Relaxed structures: PdPt

The outermost plane of Pd on both faces of a (101) film of PdPt was replaced by Ni, Rh or Au. The film has 10 atoms in its cell. They relaxed, at the in-plane lattice that an earlier step gave it.

A (101) film of PdPt, about 11 Å thick ({111} on the underlying cubic axes), relaxed in PBE (VASP):
10
Lattice="4.8333 0 0 0 2.7933 0 0 0 22.1187" pbc="T T F"
Pd 3.173 0 6.458
Pt 0.749 1.397 6.55
Pd 1.598 0 8.795
Pt 4.001 1.397 8.8
Pd 4.823 0 11.059
Pt 2.407 1.397 11.059
Pd 3.215 0 13.324
Pt 0.813 1.397 13.319
Pt 4.064 1.397 15.568
Pd 1.64 0 15.661

A (101) film of PdPt, about 11 Å thick ({111} on the underlying cubic axes), with Ni for the outermost Pd, spin-polarized, relaxed in PBE (VASP):
10
Lattice="4.8333 0 0 0 2.7933 0 0 0 22.1973" pbc="T T F"
Pt 0.758 1.397 6.595
Ni 3.18 0 6.727
Pd 1.567 0 8.829
Pt 3.962 1.397 8.798
Pd 4.823 0 11.099
Pt 2.407 1.397 11.099
Pd 3.247 0 13.368
Pt 0.851 1.397 13.4
Ni 1.633 0 15.47
Pt 4.055 1.397 15.603

A (101) film of PdPt, about 11 Å thick ({111} on the underlying cubic axes), with Rh for the outermost Pd, spin-polarized, relaxed in PBE (VASP):
10
Lattice="4.8333 0 0 0 2.7933 0 0 0 22.1973" pbc="T T F"
Pt 0.77 1.397 6.546
Rh 3.19 0 6.616
Pd 1.57 0 8.83
Pt 3.98 1.397 8.818
Pd 4.823 0 11.099
Pt 2.407 1.397 11.099
Pd 3.243 0 13.368
Pt 0.834 1.397 13.379
Rh 1.623 0 15.582
Pt 4.043 1.397 15.651

A (101) film of PdPt, about 11 Å thick ({111} on the underlying cubic axes), with Au for the outermost Pd, relaxed in PBE (VASP):
10
Lattice="4.8333 0 0 0 2.7933 0 0 0 22.1973" pbc="T T F"
Au 3.02 0 6.309
Pt 0.594 1.397 6.538
Pd 1.576 0 8.798
Pt 3.978 1.397 8.84
Pd 4.823 0 11.099
Pt 2.407 1.397 11.099
Pd 3.237 0 13.4
Pt 0.836 1.397 13.357
Pt 4.219 1.397 15.66
Au 1.793 0 15.888
